Relaxed structures: Si

In pure Si, every Si atom was replaced by C, Ge or Sn. Each began in the structure of Si, and the atoms and the lattice relaxed within its symmetry.

Si (C2/m), relaxed in r2SCAN0 (our DFT code):
{"group": "C2/m", "cell": {"a": 13.804, "b": 3.832, "c": 6.317, "beta": 96.83}, "sites": [["Si", "4i", 0.0557, 0, 0.8743], ["Si", "4i", 0.0591, 0.5, 0.6535], ["Si", "4i", 0.2128, 0, 0.0574], ["Si", "4i", 0.227, 0.5, 0.5855]]}

C (C2/m), relaxed in r2SCAN (our DFT code):
{"group": "C2/m", "cell": {"a": 9.163, "b": 2.516, "c": 4.134, "beta": 97.02}, "sites": [["C", "4i", 0.0573, 0, 0.8797], ["C", "4i", 0.0581, 0.5, 0.6537], ["C", "4i", 0.2143, 0, 0.0594], ["C", "4i", 0.2288, 0.5, 0.5854]]}

C (C2/m), relaxed in LDA (CP2K):
{"group": "C2/m", "cell": {"a": 9.089, "b": 2.497, "c": 4.106, "beta": 96.98}, "sites": [["C", "4i", 0.0572, 0, 0.8794], ["C", "4i", 0.0581, 0.5, 0.6534], ["C", "4i", 0.2142, 0, 0.0594], ["C", "4i", 0.2286, 0.5, 0.5852]]}

Ge (C2/m), relaxed in r2SCAN0 (our DFT code):
{"group": "C2/m", "cell": {"a": 14.341, "b": 3.991, "c": 6.566, "beta": 96.84}, "sites": [["Ge", "4i", 0.0556, 0, 0.8743], ["Ge", "4i", 0.0591, 0.5, 0.6534], ["Ge", "4i", 0.2128, 0, 0.0571], ["Ge", "4i", 0.2274, 0.5, 0.5855]]}
